Relaxed structures: CaMgLa2

In CaMgLa2, every Ca atom was replaced by Sr or Y. Each began in the structure of CaMgLa2, and the atoms and the lattice relaxed within its symmetry.

CaMgLa2 (Fm-3m), relaxed in PBEsol (our DFT code):
{"group": "Fm-3m", "cell": {"a": 8.083}, "sites": [["Ca", "4a", 0, 0, 0], ["La", "8c", 0.25, 0.25, 0.25], ["Mg", "4b", 0, 0, 0.5]]}

CaMgLa2 (Fm-3m), relaxed in optB88-vdW (VASP):
{"group": "Fm-3m", "cell": {"a": 8.145}, "sites": [["Ca", "4a", 0, 0, 0], ["La", "8c", 0.25, 0.25, 0.25], ["Mg", "4b", 0, 0, 0.5]]}

CaMgLa2 (Fm-3m), relaxed in r2SCAN+SOC (our DFT code):
{"group": "Fm-3m", "cell": {"a": 8.246}, "sites": [["Ca", "4a", 0, 0, 0], ["La", "8c", 0.25, 0.25, 0.25], ["Mg", "4b", 0, 0, 0.5]]}

CaMgLa2 (Fm-3m), relaxed in MS-PBEl (VASP):
{"group": "Fm-3m", "cell": {"a": 8.271}, "sites": [["Ca", "4a", 0, 0, 0], ["La", "8c", 0.25, 0.25, 0.25], ["Mg", "4b", 0, 0, 0.5]]}

CaMgLa2 (Fm-3m), relaxed in HSE06 (our DFT code):
{"group": "Fm-3m", "cell": {"a": 8.28}, "sites": [["Ca", "4a", 0, 0, 0], ["La", "8c", 0.25, 0.25, 0.25], ["Mg", "4b", 0, 0, 0.5]]}

CaMgLa2 (Fm-3m), relaxed in BLYP (SIESTA):
{"group": "Fm-3m", "cell": {"a": 8.294}, "sites": [["Ca", "4a", 0, 0, 0], ["La", "8c", 0.25, 0.25, 0.25], ["Mg", "4b", 0, 0, 0.5]]}

SrMgLa2 (Fm-3m), relaxed in PBEsol (our DFT code):
{"group": "Fm-3m", "cell": {"a": 8.221}, "sites": [["La", "8c", 0.25, 0.25, 0.25], ["Mg", "4b", 0, 0, 0.5], ["Sr", "4a", 0, 0, 0]]}

SrMgLa2 (Fm-3m), relaxed in optB88-vdW (VASP):
{"group": "Fm-3m", "cell": {"a": 8.299}, "sites": [["La", "8c", 0.25, 0.25, 0.25], ["Mg", "4b", 0, 0, 0.5], ["Sr", "4a", 0, 0, 0]]}

SrMgLa2 (Fm-3m), relaxed in r2SCAN+SOC (our DFT code):
{"group": "Fm-3m", "cell": {"a": 8.4}, "sites": [["La", "8c", 0.25, 0.25, 0.25], ["Mg", "4b", 0, 0, 0.5], ["Sr", "4a", 0, 0, 0]]}

SrMgLa2 (Fm-3m), relaxed in MS-PBEl (VASP):
{"group": "Fm-3m", "cell": {"a": 8.422}, "sites": [["La", "8c", 0.25, 0.25, 0.25], ["Mg", "4b", 0, 0, 0.5], ["Sr", "4a", 0, 0, 0]]}

SrMgLa2 (Fm-3m), relaxed in HSE06 (our DFT code):
{"group": "Fm-3m", "cell": {"a": 8.434}, "sites": [["La", "8c", 0.25, 0.25, 0.25], ["Mg", "4b", 0, 0, 0.5], ["Sr", "4a", 0, 0, 0]]}

SrMgLa2 (Fm-3m), relaxed in BLYP (SIESTA):
{"group": "Fm-3m", "cell": {"a": 8.468}, "sites": [["La", "8c", 0.25, 0.25, 0.25], ["Mg", "4b", 0, 0, 0.5], ["Sr", "4a", 0, 0, 0]]}

YMgLa2 (Fm-3m), relaxed in PBEsol (our DFT code):
{"group": "Fm-3m", "cell": {"a": 7.944}, "sites": [["La", "8c", 0.25, 0.25, 0.25], ["Mg", "4b", 0, 0, 0.5], ["Y", "4a", 0, 0, 0]]}

YMgLa2 (Fm-3m), relaxed in optB88-vdW (VASP):
{"group": "Fm-3m", "cell": {"a": 8.026}, "sites": [["La", "8c", 0.25, 0.25, 0.25], ["Mg", "4b", 0, 0, 0.5], ["Y", "4a", 0, 0, 0]]}

YMgLa2 (Fm-3m), relaxed in r2SCAN+SOC (our DFT code):
{"group": "Fm-3m", "cell": {"a": 8.109}, "sites": [["La", "8c", 0.25, 0.25, 0.25], ["Mg", "4b", 0, 0, 0.5], ["Y", "4a", 0, 0, 0]]}

YMgLa2 (Fm-3m), relaxed in MS-PBEl (VASP):
{"group": "Fm-3m", "cell": {"a": 8.105}, "sites": [["La", "8c", 0.25, 0.25, 0.25], ["Mg", "4b", 0, 0, 0.5], ["Y", "4a", 0, 0, 0]]}

YMgLa2 (Fm-3m), relaxed in HSE06 (our DFT code):
{"group": "Fm-3m", "cell": {"a": 8.138}, "sites": [["La", "8c", 0.25, 0.25, 0.25], ["Mg", "4b", 0, 0, 0.5], ["Y", "4a", 0, 0, 0]]}

YMgLa2 (Fm-3m), relaxed in BLYP (SIESTA):
{"group": "Fm-3m", "cell": {"a": 8.2}, "sites": [["La", "8c", 0.25, 0.25, 0.25], ["Mg", "4b", 0, 0, 0.5], ["Y", "4a", 0, 0, 0]]}

YMgLa2 (Fm-3m), held on the lattice of CaMgLa2, relaxed in r2SCAN (our DFT code):
{"group": "Fm-3m", "cell": {"a": 8.246}, "sites": [["La", "8c", 0.25, 0.25, 0.25], ["Mg", "4b", 0, 0, 0.5], ["Y", "4a", 0, 0, 0]]}

YMgLa2 (Fm-3m), held on the lattice of CaMgLa2, relaxed in PBEsol (our DFT code):
{"group": "Fm-3m", "cell": {"a": 8.083}, "sites": [["La", "8c", 0.25, 0.25, 0.25], ["Mg", "4b", 0, 0, 0.5], ["Y", "4a", 0, 0, 0]]}

YMgLa2 (Fm-3m), held on the lattice of CaMgLa2, relaxed in optB88-vdW (VASP):
{"group": "Fm-3m", "cell": {"a": 8.145}, "sites": [["La", "8c", 0.25, 0.25, 0.25], ["Mg", "4b", 0, 0, 0.5], ["Y", "4a", 0, 0, 0]]}

YMgLa2 (Fm-3m), held on the lattice of CaMgLa2, relaxed in r2SCAN+SOC (our DFT code):
{"group": "Fm-3m", "cell": {"a": 8.247}, "sites": [["La", "8c", 0.25, 0.25, 0.25], ["Mg", "4b", 0, 0, 0.5], ["Y", "4a", 0, 0, 0]]}

YMgLa2 (Fm-3m), held on the lattice of CaMgLa2, relaxed in MS-PBEl (VASP):
{"group": "Fm-3m", "cell": {"a": 8.271}, "sites": [["La", "8c", 0.25, 0.25, 0.25], ["Mg", "4b", 0, 0, 0.5], ["Y", "4a", 0, 0, 0]]}

YMgLa2 (Fm-3m), held on the lattice of CaMgLa2, relaxed in HSE06 (our DFT code):
{"group": "Fm-3m", "cell": {"a": 8.28}, "sites": [["La", "8c", 0.25, 0.25, 0.25], ["Mg", "4b", 0, 0, 0.5], ["Y", "4a", 0, 0, 0]]}

YMgLa2 (Fm-3m), held on the lattice of CaMgLa2, relaxed in BLYP (SIESTA):
{"group": "Fm-3m", "cell": {"a": 8.294}, "sites": [["La", "8c", 0.25, 0.25, 0.25], ["Mg", "4b", 0, 0, 0.5], ["Y", "4a", 0, 0, 0]]}
